Relaxed structures: BaPdI4O12

The amount of Sn in BaPdI4O12 was varied, by putting it in place of one I atom (site 3 of 4) in cells of 54, 36 and 18 atoms. In each cell the atoms and the lattice relaxed.

BaPdI4O12 (P1), relaxed in PBEsol:
18
Lattice="5.7892 -0.0348 0.0361 -2.8529 6.712 0.0233 -0.5638 -2.5219 7.4757" pbc="T T T"
O 1.884 2.025 0.418
O -1.016 2.389 0.715
I -0.148 3.896 1.297
O 3.652 -0.213 1.68
O -1.778 4.714 1.769
I 2.891 1.189 2.561
O 1.129 0.548 2.675
O 0.384 3.355 2.961
Pd -1.872 5.481 3.59
O 3.434 0.793 4.274
O -2.134 3.707 4.459
I -0.595 2.878 5.156
O 0.673 -0.429 5.344
O 0.209 4.369 5.845
I 2.121 0.169 6.361
O 1.431 1.851 6.537
O -1.515 2.361 6.678
Ba -0.525 -2.5 7.433

Sn substituting for I (site 3 of 4) in BaPdI4O12 (P1), 8.33% Sn, spin-polarized, relaxed in PBEsol:
54
Lattice="3.3678 -4.2156 -7.33 -5.1858 2.6186 -7.3869 8.5891 6.672 0.0959" pbc="T T T"
I 3.8 2.298 -13.382
O -0.699 -1.236 -11.988
I 0.998 -0.47 -12.047
O 4.387 1.855 -11.685
Pd 2.072 3.928 -11.15
Pd 7.8 3.604 -11.057
O 1.881 2.102 -10.375
O 4.398 5.899 -10.404
O 1.508 -0.886 -10.28
O 7.564 1.798 -10.291
I -2.343 1.347 -9.582
I 3.44 1.347 -9.639
O 7.49 4.388 -9.355
O 1.795 4.657 -9.345
O 4.273 2.827 -9.001
O 9.821 2.52 -8.883
O -1.698 2.947 -8.927
O -0.553 0.601 -8.562
Sn 0.287 -1.181 -8.528
I 3.261 5.323 -8.379
O 2.521 6.997 -8.262
O 5.289 0.178 -8.183
O 8.17 0.469 -8.075
O 2.445 1.005 -8.079
O 5.3 7.42 -8.035
O 2.078 -1.578 -7.515
Ba 6.48 2.579 -7.367
Ba 0.545 2.722 -7.404
O 5.185 -2.178 -6.834
O 2.41 4.714 -6.837
O 7.945 4.93 -6.685
O 5.288 4.871 -6.538
O -0.491 4.992 -6.458
I 2.934 -0.356 -6.324
I 6.36 6.278 -6.042
O 1.375 0.495 -5.719
O 4.186 2.266 -5.744
O 9.782 2.568 -5.712
O 7.389 0.581 -5.577
O -1.466 2.428 -5.542
O 4.614 7.113 -5.489
O 2.971 -1.586 -4.978
O 1.675 3.028 -4.751
I 3.451 3.65 -4.825
I 9.034 3.876 -4.686
O 7.302 3.118 -4.585
O 6.829 5.845 -4.318
Pd 1.474 1.246 -3.845
O 3.968 3.174 -3.118
O 1.204 -0.454 -2.86
I 5.77 5.213 -2.252
O 1.23 2.133 -2.101
I 2.65 2.717 -1.035
Ba 0.02 0.068 -0.079

Sn substituting for I (site 3 of 4) in BaPdI4O12 (P1), 8.33% Sn, spin-polarized, relaxed in r2SCAN:
54
Lattice="3.3813 -4.234 -7.4391 -5.2061 2.6889 -7.5305 8.6646 6.8099 0.0536" pbc="T T T"
I 3.823 2.408 -13.594
I 0.953 -0.417 -12.174
O -0.714 -1.194 -12.149
O 4.412 1.958 -11.933
Pd 2.115 4.064 -11.356
Pd 7.864 3.727 -11.289
O 4.513 6.038 -10.679
O 1.926 2.222 -10.545
O 1.463 -0.843 -10.442
I -2.329 1.453 -9.755
I 3.439 1.45 -9.784
O 7.592 4.508 -9.549
O 1.838 4.817 -9.535
O 4.315 2.905 -9.191
O 9.928 2.62 -9.086
O -1.695 3.03 -9.084
Sn 0.22 -1.132 -8.691
O -0.52 0.674 -8.747
I 3.266 5.444 -8.527
O 2.597 7.121 -8.398
O 5.338 0.23 -8.333
O 8.246 0.619 -8.258
O 5.399 7.649 -8.284
O 2.49 1.122 -8.236
O 2.016 -1.506 -7.697
Ba 6.516 2.688 -7.502
Ba 0.53 2.812 -7.51
O 5.174 -2.135 -7.011
O 2.458 4.801 -7.02
O 7.958 5.16 -6.876
O 5.338 5.064 -6.658
O -0.464 5.143 -6.601
I 2.89 -0.38 -6.462
I 6.477 6.404 -6.187
O 1.392 0.505 -5.828
O 4.251 2.387 -5.85
O 9.845 2.67 -5.846
O 7.459 0.636 -5.661
O -1.492 2.563 -5.59
O 4.707 7.344 -5.62
O 2.941 -1.643 -5.18
O 1.737 3.077 -4.862
I 3.489 3.715 -4.897
I 9.127 3.926 -4.759
O 7.405 3.197 -4.672
O 6.909 5.992 -4.48
Pd 1.512 1.283 -3.926
O 4.011 3.234 -3.224
O 4.28 6.141 -3.058
O 1.266 -0.429 -2.916
I 5.81 5.353 -2.304
O 1.268 2.203 -2.174
I 2.627 2.782 -1.061
Ba 0.024 0.041 -0.072

Sn substituting for I (site 3 of 4) in BaPdI4O12 (P1), 8.33% Sn, spin-polarized, relaxed in HSE06:
54
Lattice="3.483 -4.3759 -7.508 -5.2664 2.7125 -7.5186 8.8218 6.9656 0.0472" pbc="T T T"
I 3.896 2.342 -13.658
O 2.359 3.255 -13.223
O -0.622 -1.302 -12.16
I 0.992 -0.463 -12.21
O 4.402 1.771 -12.025
Pd 2.264 4.085 -11.425
Pd 8.16 3.776 -11.324
O 4.651 6.17 -10.72
O 1.458 -0.748 -10.458
O 2.01 2.304 -10.525
I 3.469 1.471 -9.776
I -2.339 1.539 -9.741
O 1.968 4.958 -9.666
O 7.997 4.405 -9.502
O 4.432 2.881 -9.247
O -1.688 3.082 -9.053
O -0.537 0.698 -8.76
Sn 0.165 -1.103 -8.739
I 3.335 5.469 -8.555
O 5.432 0.138 -8.378
O 8.471 0.747 -8.281
O 2.697 7.123 -8.279
O 5.562 7.85 -8.303
O 2.561 1.188 -8.217
O 1.944 -1.48 -7.736
Ba 6.616 2.681 -7.567
Ba 3.598 9.615 -7.571
Ba 0.516 2.835 -7.47
O 5.242 -2.27 -7.134
O 2.544 4.694 -7.127
O 8.04 5.332 -6.934
O 5.418 5.17 -6.746
O -0.459 5.268 -6.739
I 2.886 -0.449 -6.511
I 6.59 6.423 -6.198
O 10.212 2.646 -5.851
O 1.473 0.479 -5.814
O 4.444 2.445 -5.784
O 4.907 7.553 -5.561
O -1.467 2.697 -5.476
O 2.965 -1.716 -5.256
O 1.866 3.052 -4.94
O 7.714 3.124 -4.855
I 3.575 3.748 -4.922
I 9.395 3.894 -4.854
O 6.983 5.899 -4.532
Pd 1.595 1.315 -3.945
O 4.026 3.378 -3.219
O 4.473 6.304 -3.087
O 1.351 -0.365 -2.9
I 5.917 5.465 -2.298
O 1.307 2.287 -2.238
O 6.846 6.878 -1.751
I 2.597 2.842 -1.065

Sn substituting for I (site 3 of 4) in BaPdI4O12 (P1), 12.5% Sn, spin-polarized, relaxed in PBEsol:
36
Lattice="2.8646 6.7809 0.0675 3.3348 -4.2662 -7.2847 -5.184 2.6216 -7.3491" pbc="T T T"
O -2.34 0.933 -12.263
O -0.667 -1.189 -11.895
Pd 2.102 3.753 -11.041
O 1.897 1.926 -10.323
O -1.361 5.925 -10.35
O 1.55 -0.926 -10.226
I 3.466 1.171 -9.566
I -2.285 1.374 -9.516
O 1.792 4.499 -9.32
O 4.259 2.671 -8.976
O -1.661 2.975 -8.836
Sn 0.306 -1.15 -8.501
O -0.504 0.647 -8.523
I -2.505 5.331 -8.328
O 2.436 0.893 -8
O -0.367 7.484 -8.026
O 2.031 -1.654 -7.436
Ba -5.103 2.616 -7.37
Ba 0.656 2.789 -7.39
O -3.334 4.622 -6.796
O 2.175 5.088 -6.699
O -0.482 5.049 -6.468
I 2.863 -0.434 -6.237
I 0.679 6.407 -6.039
O 4.098 2.52 -5.67
O 1.336 0.483 -5.649
O -1.419 2.462 -5.545
O -1.059 7.331 -5.509
O 1.584 3.039 -4.676
I -2.283 3.803 -4.718
I 3.302 3.825 -4.689
O 1.119 5.894 -4.311
Pd 1.459 1.246 -3.779
O 1.233 -0.453 -2.783
O 1.242 2.129 -2.027
O 1.906 4.368 -0.747

Sn substituting for I (site 3 of 4) in BaPdI4O12 (P1), 12.5% Sn, spin-polarized, relaxed in r2SCAN:
36
Lattice="2.8763 6.9572 0.0644 3.3664 -4.3802 -7.4014 -5.2117 2.6969 -7.4601" pbc="T T T"
O -2.362 0.952 -12.552
O -0.69 -1.203 -11.985
Pd 2.137 3.855 -11.202
O -1.294 6.039 -10.581
O 1.97 1.97 -10.534
O 1.499 -0.905 -10.348
I 3.469 1.222 -9.705
I -2.292 1.458 -9.663
O 1.983 4.434 -9.371
O 4.372 2.667 -9.185
O -1.708 3.014 -8.9
O -0.49 0.697 -8.69
Sn 0.226 -1.115 -8.649
I -2.572 5.45 -8.431
O -0.349 7.664 -8.241
O 2.489 1.004 -8.141
O 1.942 -1.594 -7.588
Ba -5.095 2.637 -7.511
Ba 0.628 2.868 -7.461
O -3.394 4.728 -6.95
O 2.096 5.328 -6.847
O -0.532 5.23 -6.544
I 2.822 -0.471 -6.363
I 0.675 6.517 -6.118
O 4.168 2.574 -5.784
O 1.357 0.472 -5.736
O -0.977 7.67 -5.578
O -1.453 2.633 -5.521
O 1.662 3.068 -4.77
I 3.368 3.832 -4.767
I -2.368 3.919 -4.696
O 1.123 6.013 -4.43
Pd 1.491 1.267 -3.839
O 1.279 -0.447 -2.823
O 1.267 2.192 -2.081
O 1.943 4.416 -0.736

Sn substituting for I (site 3 of 4) in BaPdI4O12 (P1), 25% Sn, spin-polarized, relaxed in PBEsol (doubtful):
18
Lattice="5.6485 -0.1479 -0.0884 -2.9149 6.9309 0.2006 -0.6537 -2.4455 7.0383" pbc="T T T"
O -1.085 2.821 0.153
O 2.014 1.815 0.599
I -0.276 4.163 1.207
O 3.657 -0.183 1.76
O -1.947 4.846 1.779
I 2.732 1.237 2.41
O 1.033 0.445 2.566
O -0.062 2.989 2.627
Pd -2.042 5.582 3.626
O -2.253 3.777 4.249
O 3.139 0.83 4.365
I -0.608 2.941 4.946
O 0.577 -0.568 5.105
O 0.238 4.521 5.155
Sn 2.053 0.465 6.041
O 0.955 2.094 6.352
O -1.587 2.979 6.566
Ba -0.652 -2.26 6.942

Sn substituting for I (site 3 of 4) in BaPdI4O12 (P1), 25% Sn, spin-polarized, relaxed in r2SCAN:
18
Lattice="5.6816 -0.0973 -0.0925 -2.8676 7.0047 0.2336 -0.6843 -2.4562 7.0674" pbc="T T T"
O 2.091 1.87 0.586
I -0.31 4.139 1.288
O 3.743 -0.047 1.843
O -1.94 4.86 1.823
O 1.08 0.407 2.52
I 2.723 1.279 2.485
O -0.22 2.848 2.565
Pd -2.019 5.643 3.699
O 3.077 0.828 4.388
O -2.198 3.85 4.368
O 0.545 -0.51 5.112
I -0.557 3.008 5.085
O 0.349 4.554 5.071
Sn 2.011 0.506 6.07
O 1.029 2.202 6.357
O -1.417 3.202 6.715
Ba -0.691 -2.227 6.982
O -1.731 0.529 7.095

Sn substituting for I (site 3 of 4) in BaPdI4O12 (P1), 25% Sn, spin-polarized, relaxed in HSE06:
18
Lattice="5.7423 -0.0939 -0.1026 -2.892 7.1086 0.2602 -0.7067 -2.4715 7.0144" pbc="T T T"
O 2.127 1.858 0.546
I -0.322 4.195 1.286
O 3.795 0.014 1.833
O -1.909 4.941 1.854
I 2.732 1.301 2.445
O 1.122 0.408 2.469
O -0.192 2.942 2.578
Pd -2.004 5.758 3.688
O 3.046 0.876 4.35
O -2.192 3.956 4.371
O 0.578 -0.525 5.045
I -0.62 3.099 5.062
O 0.337 4.601 5.097
Sn 2 0.562 6.037
O 0.995 2.216 6.329
O -1.456 3.239 6.695
Ba -0.708 -2.279 6.913
O -1.802 0.576 7.082
